Relaxed structures: Cu3V2O8

In Cu3V2O8, one O atom in 16 (site 2 of 4) was replaced by P or Cl. All runs used one cell of 26 atoms, in which the atoms and the lattice relaxed.

Cu3V2O8 (P-1), spin-polarized, relaxed in PBEsol:
{"group": "P-1", "cell": {"a": 5.102, "b": 5.307, "c": 6.546, "alpha": 68.77, "beta": 88.55, "gamma": 68.3}, "sites": [["Cu", "1a", 0, 0, 0], ["Cu", "2i", 0.2711, 0.2115, 0.3188], ["O", "2i", 0.1357, 0.6775, 0.6603], ["O", "2i", 0.2377, 0.184, 0.0353], ["O", "2i", 0.3049, 0.6317, 0.1652], ["O", "2i", 0.381, 0.1536, 0.6145], ["V", "2i", 0.3732, 0.341, 0.7867]]}

P substituting for O (site 2 of 4) in Cu3V2O8 (P-1), 1 in 16, spin-polarized, relaxed in PBEsol:
26
Lattice="-3.2499 5 0.2275 -2.2386 -2.5031 6.2301 5.4296 2.7166 6.054" pbc="T T T"
O -2.248 3.886 0.934
O -0.001 2.806 2.135
O -2.69 2.431 3.645
O 2.273 2.551 3.842
Cu -1.958 -0.464 4.331
Cu 0.064 5.905 4.365
O -0.04 -0.197 4.753
V 2.505 3.895 4.906
V -2.175 3.199 5.011
O -0.667 3.981 5.038
O 3.611 1.59 5.946
P -0.659 -0.878 6.137
O -1.736 1.853 6.231
Cu 0.097 2.59 6.296
O 1.696 3.598 6.455
O 0.984 1.151 7.279
V 2.746 1.348 7.438
V -2.872 1.666 7.679
Cu -0.313 -0.094 8.162
Cu 1.934 4.248 8.25
O 0.162 4.994 8.37
O 3.06 2.662 8.565
O -2.729 3.015 8.758
O -0.362 2.731 10.404
O 1.989 1.637 11.348
Cu 3.033 0.277 12.17

P substituting for O (site 2 of 4) in Cu3V2O8 (P-1), 1 in 16, spin-polarized, relaxed in r2SCAN (doubtful):
26
Lattice="-3.2134 5.0106 0.1863 -2.1185 -2.497 6.2077 5.4772 2.7378 6.1651" pbc="T T T"
O -2.238 3.85 0.953
O -0.039 2.79 2.22
O -2.724 2.371 3.724
O 2.227 2.527 3.935
Cu -1.806 -0.439 4.219
Cu 0.108 5.922 4.375
O 0.084 -0.143 4.752
V 2.559 3.909 4.907
V -2.098 3.223 5.006
O -0.553 3.954 5.118
O 3.667 1.559 5.983
P -0.586 -0.821 6.114
O -1.619 1.918 6.296
Cu 0.208 2.664 6.411
O 1.809 3.686 6.51
O 1.101 1.248 7.401
V 2.863 1.407 7.508
V -2.753 1.637 7.718
Cu -0.124 -0.151 8.165
Cu 2.117 4.331 8.288
O 0.321 5.082 8.429
O 3.269 2.767 8.546
O -2.619 2.996 8.8
O -0.181 2.747 10.36
O 2.162 1.572 11.245
Cu 3.232 0.268 12.196

P substituting for O (site 2 of 4) in Cu3V2O8 (P-1), 1 in 16, spin-polarized, relaxed in HSE06 (doubtful):
26
Lattice="-3.1526 5.207 0.1075 -2.1593 -2.751 6.2882 5.5215 2.8444 6.1558" pbc="T T T"
O -2.106 4.183 0.991
O 0.097 3.107 2.156
O -2.726 2.285 3.715
O 2.386 2.669 3.896
Cu -2.009 -0.539 4.269
Cu 0.306 6.264 4.256
O -0.015 -0.421 4.782
V 2.59 4.019 4.928
V -2.109 3.187 4.96
O -0.572 3.862 5.041
O 3.719 1.602 6.009
Cu 5.378 2.942 6.099
P -0.599 -1.034 6.174
O -1.595 1.882 6.265
Cu 0.23 2.615 6.33
O 1.777 3.741 6.466
O 1.156 1.212 7.321
V 2.887 1.392 7.495
V -2.653 1.677 7.733
Cu -0.017 -0.274 8.201
Cu 2.099 4.345 8.284
O 0.39 5.278 8.351
O 3.196 2.749 8.527
O -2.45 3.066 8.763
O -0.167 2.593 10.454
O 2.103 1.491 11.478

Cl substituting for O (site 2 of 4) in Cu3V2O8 (P-1), 1 in 16, spin-polarized, relaxed in PBEsol:
26
Lattice="-2.0307 6.1034 -0.7058 -2.337 -4.8149 6.3224 5.8364 3.6916 5.7078" pbc="T T T"
O -1.588 1.925 3.117
Cu 1.401 7.247 3.313
O 2.504 2.775 3.63
O 1.97 5.552 3.736
Cu -0.883 0.242 3.756
O 0.108 -1.325 3.868
V -1.657 3.403 4.033
V 2.672 4.279 4.553
O 4.305 4.555 4.817
O 2.312 8.004 4.797
Cu 3.568 9.515 4.811
O -0.336 3.631 5.011
O -0.463 0.988 5.501
Cu 0.781 2.454 5.925
Cl -1.387 -2.937 6.132
O -3.081 0.236 6.136
O 1.973 3.98 6.171
V -1.592 0.617 6.828
O 1.962 1.38 6.867
V 3.595 1.727 7.109
O 2.243 6.56 7.248
Cu 3.012 4.897 7.484
O -1.022 -0.639 7.765
O -1.684 2.058 7.859
O 3.883 3.264 7.963
Cu -0.43 -2.342 8.131
